Relaxed structures: Al2AsSb

Biaxial strain was applied to Al2AsSb in the (001) plane. Positive strain is tensile. The atoms and the rest of the lattice relaxed, so that the only stress is the imposed one.

Al2AsSb (F-43m), -0.5% biaxial strain in the (001) plane, relaxed in PBEsol (VASP):
{"group": "I-4m2", "cell": {"a": 8.342, "c": 11.916}, "sites": [["Al", "2c", 0, 0.5, 0.25], ["Al", "2d", 0, 0.5, 0.75], ["Al", "4e", 0, 0, 0.2388], ["Al", "8g", 0.2392, 0.2392, 0], ["As", "8i", 0, 0.2506, 0.8749], ["Sb", "8i", 0, 0.2477, 0.3759]]}

Al2AsSb (F-43m), -1% biaxial strain in the (001) plane, relaxed in PBEsol (VASP):
{"group": "I-4m2", "cell": {"a": 8.3, "c": 11.975}, "sites": [["Al", "2c", 0, 0.5, 0.25], ["Al", "2d", 0, 0.5, 0.75], ["Al", "4e", 0, 0, 0.2385], ["Al", "8g", 0.2393, 0.2393, 0], ["As", "8i", 0, 0.2508, 0.875], ["Sb", "8i", 0, 0.2474, 0.3758]]}

Al2AsSb (F-43m), -1.5% biaxial strain in the (001) plane, relaxed in PBEsol (VASP):
{"group": "I-4m2", "cell": {"a": 8.259, "c": 12.033}, "sites": [["Al", "2c", 0, 0.5, 0.25], ["Al", "2d", 0, 0.5, 0.75], ["Al", "4e", 0, 0, 0.2382], ["Al", "8g", 0.2393, 0.2393, 0], ["As", "8i", 0, 0.2511, 0.8751], ["Sb", "8i", 0, 0.2472, 0.3757]]}

Al2AsSb (F-43m), -1.5% biaxial strain in the (001) plane, other dimensions held, relaxed in PBEsol (VASP):
{"group": "I-4m2", "cell": {"a": 8.259, "c": 11.857}, "sites": [["Al", "2c", 0, 0.5, 0.25], ["Al", "2d", 0, 0.5, 0.75], ["Al", "4e", 0, 0, 0.2383], ["Al", "8g", 0.239, 0.239, 0], ["As", "8i", 0, 0.2511, 0.8748], ["Sb", "8i", 0, 0.2472, 0.3759]]}
